Relaxed structures: Ni2CuZn

One point defect at a time was put into Ni2CuZn: Ni-on-Cu antisite; Ni vacancy. The perfect cell has 32 atoms. Its lattice was held, and the atoms relaxed.

Ni2CuZn (Fm-3m), relaxed in PBEsol (VASP):
{"group": "Fm-3m", "cell": {"a": 5.627}, "sites": [["Cu", "4a", 0, 0, 0], ["Ni", "8c", 0.25, 0.25, 0.25], ["Zn", "4b", 0, 0, 0.5]]}

A neutral Ni-on-Cu antisite in Ni2CuZn (Fm-3m), 32-atom cell, relaxed in PBEsol (VASP):
{"group": "Fm-3m", "cell": {"a": 11.255}, "sites": [["Cu", "4b", 0, 0, 0.5], ["Cu", "24d", 0, 0.25, 0.25], ["Ni", "4a", 0, 0, 0], ["Ni", "32f", 0.1244, 0.1244, 0.1244], ["Ni", "32f", 0.1249, 0.1249, 0.3751], ["Zn", "8c", 0.25, 0.25, 0.25], ["Zn", "24e", 0, 0, 0.2492]]}

A neutral Ni vacancy in Ni2CuZn (Fm-3m), 32-atom cell, relaxed in PBEsol (VASP):
{"group": "F-43m", "cell": {"a": 11.255}, "sites": [["Cu", "16e", 0.1242, 0.1242, 0.1242], ["Cu", "16e", 0.1291, 0.1291, 0.6291], ["Ni", "4a", 0, 0, 0], ["Ni", "4b", 0, 0, 0.5], ["Ni", "4c", 0.25, 0.25, 0.25], ["Ni", "24f", 0, 0, 0.2492], ["Ni", "24g", 0.0046, 0.25, 0.25], ["Zn", "16e", 0.124, 0.124, 0.376], ["Zn", "16e", 0.1305, 0.1305, 0.8695]]}
